Ca5Ag4Zn (P4/mmm)

The starting structure is a calculated one from the Alexandria database (agm003643317).

Method
Structure relaxed by r2SCAN in our DFT code. Also run on that structure: the hybrid HSE06 (our DFT code). Relaxed separately: PBEsol (our DFT code) and the machine-learned potential MACE-MPA-0.

Computing times, on virtual CPUs of a shared AMD EPYC server
Method | k-points | One run
r2SCAN (our DFT code) | 8×8×2 | 72 s on 1 CPU
r2SCAN (VASP) | 8×8×2 | not given
PBEsol (our DFT code) | 8×8×2 | 44 s on 1 CPU
r2SCAN+D4 (our DFT code) | 8×8×2 | 46 s on 1 CPU
HSE06 (our DFT code) | 8×8×2 | 59 s on 6 CPUs
MACE-MPA-0 | n/a | under 1 s on 1 CPU
One run is the wall time to compute the 10-atom cell from scratch, at fixed geometry with those k-points, plus any analysis of its bands, orbitals and charges, which differs between methods.

HSE06 tends to make a metal's bands too wide and its moments too large, so a GGA is often nearer to measurement. The density of states is a broadened average over interpolated bands, and can be 20% or more from the value at the Fermi level itself.

Structure
Tetragonal, P4/mmm (No. 123), with a = 3.696 Å, c = 18.216 Å
Ca 1a (0, 0, 0), 2g (0, 0, 0.1993), 2g (0, 0, 0.4006)
Zn 1d (1/2, 1/2, 1/2)
Ag 2h (1/2, 1/2, 0.1001), 2h (1/2, 1/2, 0.3002)

Stability
At 0 K, PBEsol finds no imaginary vibration at the zone centre.

Properties
Property | Method and value
Formation energy (eV/atom) | r2SCAN gives −0.267, PBEsol gives −0.271, MACE-MPA-0 gives −0.316
Volume per atom (Å³) | r2SCAN gives 24.89, PBEsol gives 24.01, MACE-MPA-0 gives 25.70
Bulk modulus (GPa) | PBEsol gives 41, MACE-MPA-0 gives 31
Density of states at E_F (states/eV per atom) | r2SCAN gives 0.71, HSE06 gives 0.63, PBEsol gives 0.73
Shear modulus (GPa) | PBEsol gives 16, MACE-MPA-0 gives 19
Debye temperature from elasticity (K) | PBEsol gives 211, MACE-MPA-0 gives 227
Highest phonon at Γ (cm⁻¹) | PBEsol gives 190, MACE-MPA-0 gives 157

It has no band gap in r2SCAN. It has none in HSE06 either.